Relaxed structures: Zr2HfSiO8

One point defect at a time was put into Zr2HfSiO8: Hf vacancy; Zr-on-Hf antisite. The perfect cell has 48 atoms. Its lattice was held, and the atoms relaxed.

A neutral Hf vacancy in Zr2HfSiO8 (Cmmm), 48-atom cell, spin-polarized, relaxed in PBE:
{"group": "Fmmm", "cell": {"a": 12.518, "b": 13.375, "c": 13.379}, "sites": [["Hf", "4b", 0, 0, 0.5], ["Hf", "8c", 0, 0.25, 0.25], ["O", "8i", 0, 0, 0.1494], ["O", "8i", 0, 0, 0.3438], ["O", "16j", 0.25, 0.25, 0.1117], ["O", "16m", 0, 0.2465, 0.0975], ["O", "16n", 0.2423, 0, 0.3626], ["O", "16o", 0.1329, 0.0945, 0.5], ["O", "16o", 0.1648, 0.0956, 0], ["O", "32p", 0.1412, 0.1588, 0.2485], ["Si", "8f", 0.25, 0.25, 0.25], ["Si", "8g", 0.2398, 0, 0.5], ["Zr", "16n", 0.1254, 0, 0.2372], ["Zr", "16o", 0.128, 0.2453, 0]]}

A neutral Zr-on-Hf antisite in Zr2HfSiO8 (Cmmm), 48-atom cell, relaxed in PBE:
{"group": "Fmmm", "cell": {"a": 12.518, "b": 13.375, "c": 13.379}, "sites": [["Hf", "4b", 0, 0, 0.5], ["Hf", "8c", 0, 0.25, 0.25], ["O", "8i", 0, 0, 0.1536], ["O", "8i", 0, 0, 0.3469], ["O", "16j", 0.25, 0.25, 0.11], ["O", "16m", 0, 0.2492, 0.0968], ["O", "16n", 0.2497, 0, 0.3598], ["O", "16o", 0.1397, 0.0916, 0.5], ["O", "16o", 0.1413, 0.0914, 0], ["O", "32p", 0.1401, 0.1585, 0.2501], ["Si", "8f", 0.25, 0.25, 0.25], ["Si", "8g", 0.2496, 0, 0.5], ["Zr", "4a", 0, 0, 0], ["Zr", "16n", 0.1302, 0, 0.2501], ["Zr", "16o", 0.1302, 0.2499, 0]]}
